Relaxed structures: NiAl2

In NiAl2, every Ni atom was replaced by Ti or Cu. Each began in the structure of NiAl2, and the atoms and the lattice relaxed within its symmetry.

NiAl2 (P21/m), relaxed in r2SCAN (our DFT code):
{"group": "P2_1/m", "cell": {"a": 4.444, "b": 2.762, "c": 6.491, "beta": 92.36}, "sites": [["Al", "2e", 0.2465, 0.75, 0.5197], ["Al", "2e", 0.3727, 0.25, 0.1559], ["Ni", "2e", 0.096, 0.25, 0.8194]]}

NiAl2 (P21/m), relaxed in PBEsol (our DFT code):
{"group": "P2_1/m", "cell": {"a": 4.434, "b": 2.774, "c": 6.497, "beta": 92.44}, "sites": [["Al", "2e", 0.2465, 0.75, 0.5215], ["Al", "2e", 0.3711, 0.25, 0.1553], ["Ni", "2e", 0.0951, 0.25, 0.8197]]}

NiAl2 (P21/m), relaxed in rVV10 (VASP):
{"group": "P2_1/m", "cell": {"a": 4.479, "b": 2.8, "c": 6.573, "beta": 92.6}, "sites": [["Al", "2e", 0.2472, 0.75, 0.5183], ["Al", "2e", 0.3751, 0.25, 0.1559], ["Ni", "2e", 0.0955, 0.25, 0.8192]]}

NiAl2 (P21/m), relaxed in mBEEF (VASP):
{"group": "P2_1/m", "cell": {"a": 4.401, "b": 2.767, "c": 6.53, "beta": 92.74}, "sites": [["Al", "2e", 0.2481, 0.75, 0.5221], ["Al", "2e", 0.3662, 0.25, 0.1544], ["Ni", "2e", 0.1, 0.25, 0.8177]]}

NiAl2 (P21/m), relaxed in r2SCAN+rVV10 (our DFT code):
{"group": "P2_1/m", "cell": {"a": 4.438, "b": 2.754, "c": 6.479, "beta": 92.33}, "sites": [["Al", "2e", 0.2466, 0.75, 0.5196], ["Al", "2e", 0.3729, 0.25, 0.156], ["Ni", "2e", 0.0961, 0.25, 0.8198]]}

NiAl2 (P21/m), relaxed in HSE06 (our DFT code):
{"group": "P2_1/m", "cell": {"a": 4.433, "b": 2.781, "c": 6.52, "beta": 92.42}, "sites": [["Al", "2e", 0.2475, 0.75, 0.5209], ["Al", "2e", 0.3647, 0.25, 0.1547], ["Ni", "2e", 0.0981, 0.25, 0.8168]]}

NiAl2 (P21/m), relaxed in HISS (our DFT code):
{"group": "P2_1/m", "cell": {"a": 4.416, "b": 2.767, "c": 6.493, "beta": 92.31}, "sites": [["Al", "2e", 0.2475, 0.75, 0.5214], ["Al", "2e", 0.3624, 0.25, 0.1548], ["Ni", "2e", 0.0995, 0.25, 0.817]]}

NiAl2 (P21/m), relaxed in LDA (CP2K):
{"group": "P2_1/m", "cell": {"a": 4.376, "b": 2.731, "c": 6.392, "beta": 92.46}, "sites": [["Al", "2e", 0.2466, 0.75, 0.5215], ["Al", "2e", 0.3713, 0.25, 0.155], ["Ni", "2e", 0.0938, 0.25, 0.8203]]}

TiAl2 (P21/m), relaxed in r2SCAN (our DFT code):
{"group": "P2_1/m", "cell": {"a": 3.953, "b": 3.773, "c": 6.721, "beta": 107.1}, "sites": [["Al", "2e", 0.2508, 0.75, 0.5015], ["Al", "2e", 0.4218, 0.25, 0.8437], ["Ti", "2e", 0.0836, 0.25, 0.167]]}

TiAl2 (P21/m), relaxed in rVV10 (VASP):
{"group": "P2_1/m", "cell": {"a": 3.96, "b": 3.781, "c": 6.774, "beta": 107.0}, "sites": [["Al", "2e", 0.2511, 0.25, 0.5022], ["Al", "2e", 0.4221, 0.75, 0.8441], ["Ti", "2e", 0.0839, 0.75, 0.1678]]}

TiAl2 (P21/m), relaxed in HSE06 (our DFT code):
{"group": "P2_1/m", "cell": {"a": 3.974, "b": 3.774, "c": 6.688, "beta": 107.25}, "sites": [["Al", "2e", 0.2499, 0.75, 0.5], ["Al", "2e", 0.4229, 0.25, 0.8455], ["Ti", "2e", 0.0824, 0.25, 0.1647]]}

TiAl2 (P21/m), relaxed in HISS (our DFT code):
{"group": "P2_1/m", "cell": {"a": 3.982, "b": 3.759, "c": 6.649, "beta": 107.4}, "sites": [["Al", "2e", 0.2497, 0.75, 0.4993], ["Al", "2e", 0.4229, 0.25, 0.8453], ["Ti", "2e", 0.0821, 0.25, 0.1642]]}

CuAl2 (P21/m), relaxed in r2SCAN (our DFT code):
{"group": "P2_1/m", "cell": {"a": 4.587, "b": 2.815, "c": 6.593, "beta": 90.93}, "sites": [["Al", "2e", 0.247, 0.75, 0.5119], ["Al", "2e", 0.3929, 0.25, 0.1606], ["Cu", "2e", 0.0911, 0.25, 0.8318]]}

CuAl2 (P21/m), relaxed in PBEsol (our DFT code):
{"group": "P2_1/m", "cell": {"a": 4.576, "b": 2.831, "c": 6.585, "beta": 91.09}, "sites": [["Al", "2e", 0.2468, 0.75, 0.5135], ["Al", "2e", 0.3911, 0.25, 0.1601], ["Cu", "2e", 0.0904, 0.25, 0.8318]]}

CuAl2 (P21/m), relaxed in rVV10 (VASP):
{"group": "P2_1/m", "cell": {"a": 4.616, "b": 2.871, "c": 6.67, "beta": 91.59}, "sites": [["Al", "2e", 0.2476, 0.75, 0.5088], ["Al", "2e", 0.3952, 0.25, 0.16], ["Cu", "2e", 0.0904, 0.25, 0.8292]]}

CuAl2 (P21/m), relaxed in mBEEF (VASP):
{"group": "P2_1/m", "cell": {"a": 4.544, "b": 2.842, "c": 6.571, "beta": 91.36}, "sites": [["Al", "2e", 0.2481, 0.75, 0.5129], ["Al", "2e", 0.391, 0.25, 0.16], ["Cu", "2e", 0.0904, 0.25, 0.8284]]}

CuAl2 (P21/m), relaxed in r2SCAN+rVV10 (our DFT code):
{"group": "P2_1/m", "cell": {"a": 4.575, "b": 2.81, "c": 6.58, "beta": 90.94}, "sites": [["Al", "2e", 0.2469, 0.75, 0.512], ["Al", "2e", 0.3931, 0.25, 0.1607], ["Cu", "2e", 0.0909, 0.25, 0.8322]]}

CuAl2 (P21/m), relaxed in HSE06 (our DFT code):
{"group": "P2_1/m", "cell": {"a": 4.705, "b": 2.854, "c": 6.53, "beta": 90.79}, "sites": [["Al", "2e", 0.2464, 0.75, 0.5125], ["Al", "2e", 0.3905, 0.25, 0.1606], ["Cu", "2e", 0.0879, 0.25, 0.8322]]}

CuAl2 (P21/m), relaxed in HISS (our DFT code):
{"group": "P2_1/m", "cell": {"a": 4.695, "b": 2.842, "c": 6.515, "beta": 90.78}, "sites": [["Al", "2e", 0.2464, 0.75, 0.5117], ["Al", "2e", 0.3912, 0.25, 0.1607], ["Cu", "2e", 0.0884, 0.25, 0.8324]]}

CuAl2 (P21/m), relaxed in LDA (CP2K):
{"group": "P2_1/m", "cell": {"a": 4.515, "b": 2.809, "c": 6.513, "beta": 91.44}, "sites": [["Al", "2e", 0.2472, 0.75, 0.5118], ["Al", "2e", 0.3926, 0.25, 0.1596], ["Cu", "2e", 0.0897, 0.25, 0.8307]]}

TiAl2 (P21/m), held on the lattice of NiAl2, relaxed in r2SCAN (our DFT code):
{"group": "P2_1/m", "cell": {"a": 4.444, "b": 2.762, "c": 6.49, "beta": 92.38}, "sites": [["Al", "2e", 0.2484, 0.75, 0.4999], ["Al", "2e", 0.4165, 0.25, 0.1688], ["Ti", "2e", 0.0802, 0.25, 0.8342]]}

TiAl2 (P21/m), held on the lattice of NiAl2, relaxed in PBEsol (our DFT code):
{"group": "P2_1/m", "cell": {"a": 4.434, "b": 2.774, "c": 6.497, "beta": 92.45}, "sites": [["Al", "2e", 0.2472, 0.75, 0.5013], ["Al", "2e", 0.4174, 0.25, 0.1693], ["Ti", "2e", 0.0787, 0.25, 0.8357]]}

TiAl2 (P21/m), held on the lattice of NiAl2, relaxed in rVV10 (VASP):
{"group": "P2_1/m", "cell": {"a": 4.479, "b": 2.8, "c": 6.572, "beta": 92.61}, "sites": [["Al", "2e", 0.2479, 0.75, 0.5006], ["Al", "2e", 0.414, 0.25, 0.1704], ["Ti", "2e", 0.0826, 0.25, 0.8345]]}

TiAl2 (P21/m), held on the lattice of NiAl2, relaxed in HSE06 (our DFT code):
{"group": "P2_1/m", "cell": {"a": 4.432, "b": 2.781, "c": 6.521, "beta": 92.44}, "sites": [["Al", "2e", 0.247, 0.75, 0.5004], ["Al", "2e", 0.4138, 0.25, 0.1691], ["Ti", "2e", 0.0814, 0.25, 0.8346]]}

TiAl2 (P21/m), held on the lattice of NiAl2, relaxed in HISS (our DFT code):
{"group": "P2_1/m", "cell": {"a": 4.414, "b": 2.768, "c": 6.494, "beta": 92.35}, "sites": [["Al", "2e", 0.2476, 0.75, 0.5001], ["Al", "2e", 0.4163, 0.25, 0.1668], ["Ti", "2e", 0.0786, 0.25, 0.8339]]}
